Relaxed structures: HgMg4S5

In HgMg4S5, every Mg atom was replaced by Be or Cu. Each began in the structure of HgMg4S5, and the atoms and the lattice relaxed within its symmetry.

HgMg4S5 (I-4), relaxed in r2SCAN (VASP):
{"group": "I-4", "cell": {"a": 9.016, "c": 5.709}, "sites": [["Hg", "2a", 0, 0, 0], ["Mg", "8g", 0.0995, 0.3021, 0.5014], ["S", "2d", 0, 0.5, 0.75], ["S", "8g", 0.1045, 0.7921, 0.2617]]}

HgMg4S5 (I-4), relaxed in PBEsol+D3 (GPAW):
{"group": "I-4", "cell": {"a": 8.926, "c": 5.649}, "sites": [["Hg", "2a", 0, 0, 0], ["Mg", "8g", 0.0997, 0.3018, 0.5017], ["S", "2d", 0, 0.5, 0.75], ["S", "8g", 0.1038, 0.7928, 0.2603]]}

HgBe4S5 (I-4), relaxed in PBEsol (VASP):
{"group": "I-4", "cell": {"a": 7.928, "c": 5.066}, "sites": [["Be", "8g", 0.0989, 0.3078, 0.4972], ["Hg", "2a", 0, 0, 0], ["S", "2d", 0, 0.5, 0.75], ["S", "8g", 0.1155, 0.7751, 0.292]]}

HgBe4S5 (I-4), relaxed in PBEsol+D3 (GPAW):
{"group": "I-4", "cell": {"a": 7.889, "c": 5.042}, "sites": [["Be", "8g", 0.099, 0.3082, 0.4974], ["Hg", "2a", 0, 0, 0], ["S", "2d", 0, 0.5, 0.75], ["S", "8g", 0.1156, 0.7751, 0.2928]]}

HgCu4S5 (I-4), relaxed in PBEsol (VASP):
{"group": "I-4", "cell": {"a": 8.286, "c": 5.318}, "sites": [["Cu", "8g", 0.0978, 0.3055, 0.5033], ["Hg", "2a", 0, 0, 0], ["S", "2d", 0, 0.5, 0.75], ["S", "8g", 0.1123, 0.7805, 0.2783]]}

HgCu4S5 (I-4), relaxed in PBEsol+D3 (GPAW):
{"group": "I-4", "cell": {"a": 8.244, "c": 5.286}, "sites": [["Cu", "8g", 0.0979, 0.3055, 0.5034], ["Hg", "2a", 0, 0, 0], ["S", "2d", 0, 0.5, 0.75], ["S", "8g", 0.1122, 0.7808, 0.2782]]}
